Cs2RbCoO3 (P213)

The starting structure is that of Cs3BiO3 (P213), with Bi replaced by Co, and the Cs on one of its sites replaced by Rb.

Method
VASP relaxed the atoms and the lattice in PBE+U, with PBE PAW potentials (O, Co, Rb_sv, Cs_sv), a 520 eV cutoff, Gaussian smearing of 0.05 eV, U = 3.32 eV on Co d and 3×3×3 k-points along the computed cell's own vectors. r2SCAN was run once at that geometry, with no U, from the same starting spins. The spins are collinear and spin–orbit coupling is left out, so no moment has an orbital part. An atom's moment is the part within a sphere round it, so the atoms' moments needn't add up to the cell's. In a test, such moments on V to Ni lay typically 0.2 to 0.4 μB from measured ordered moments. In a test, a search of spin orders like the one below ended with antiparallel spins for three in four known antiferromagnets, and with parallel ones for seven in eight ferromagnets.

Computing times, on virtual CPUs of a shared server
Method | k-points | Work | Runs | Total CPU time
PBE+U (VASP) | 3×3×3 | 1 cell of 28 atoms, relaxed | 13 | 6.4 h
r2SCAN (VASP) | 3×3×3 | 1 cell of 28 atoms, fixed geometry | 1 | 51 min
A total includes any relaxation, mostly from another method's geometry, and further runs for band edges, spin states, other properties or references, whose cells and meshes can differ.

The PBE+U formation energy is against the pure elements, each relaxed by the same method but with no U on Co. It includes the fitted corrections of Wang et al. (2021) that the Materials Project uses: −0.687 eV for each O and −1.638 eV for each Co. In a test on known compounds, such values lay typically 0.05 eV per atom from measured enthalpies, and over 0.18 in one case of ten. It doesn't show whether the crystal is stable against other compounds.

Results
Property | Method and value
Net spin moment of the 28-atom cell | PBE+U gives 16.00 μB, r2SCAN gives 16.01 μB
Formation energy | PBE+U gives −1.498 eV/atom
Volume | PBE+U gives 27.05 Å³ per atom

In PBE+U the state given has parallel spins, and a gap at the computed k-points. Its spins started with sizes of 4 μB on Co. The crystal was first relaxed from a start with parallel spins, and two other patterns of signs were then tried at that geometry. The first state is the one given. The nearest other had antiparallel spins that don't cancel, with a net moment of 8.00 μB for this cell, and lay within 1 meV per atom of Co of it, above or below. So small a difference leaves the true order open. The same was done from low starting moments on Co, which ended 161 meV per atom higher, with no moment on Co. The relaxation kept the symmetry of the atoms and their starting spins. Any distortions of under 0.02 Å were then averaged out.

Structure
The crystal is cubic (P213). Its 28-atom cell in fractional coordinates:
a, b, c = 9.115, 9.115, 9.115 Å; α, β, γ = 90°, 90°, 90°
O 0.5474 0.2539 0.6892
O 0.0474 0.2461 0.3108
O 0.4526 0.7539 0.8108
O 0.2461 0.3108 0.0474
O 0.2539 0.6892 0.5474
O 0.6892 0.5474 0.2539
O 0.7539 0.8108 0.4526
O 0.7461 0.1892 0.9526
O 0.1892 0.9526 0.7461
O 0.9526 0.7461 0.1892
O 0.8108 0.4526 0.7539
O 0.3108 0.0474 0.2461
Co 0.7879 0.7121 0.2879
Co 0.7121 0.2879 0.7879
Co 0.2879 0.7879 0.7121
Co 0.2121 0.2121 0.2121
Rb 0.9604 0.4604 0.0396
Rb 0.5396 0.5396 0.5396
Rb 0.4604 0.0396 0.9604
Rb 0.0396 0.9604 0.4604
Cs 0.0057 0.0057 0.0057
Cs 0.4943 0.9943 0.5057
Cs 0.5057 0.4943 0.9943
Cs 0.9943 0.5057 0.4943
Cs 0.2297 0.2703 0.7297
Cs 0.2703 0.7297 0.2297
Cs 0.7297 0.2297 0.2703
Cs 0.7703 0.7703 0.7703

Spin moments in μB, in the same order of atoms:
PBE+U: 0.30 0.30 0.30 0.30 0.30 0.30 0.30 0.30 0.30 0.30 0.30 0.30 2.86 2.86 2.86 2.86 0.00 0.00 0.00 0.00 0.01 0.01 0.01 0.01 0.01 0.01 0.01 0.01
r2SCAN: 0.35 0.35 0.35 0.35 0.35 0.35 0.35 0.35 0.35 0.35 0.35 0.35 2.80 2.80 2.80 2.80 0.00 0.00 0.00 0.00 0.00 0.00 0.00 0.00 0.01 0.01 0.01 0.01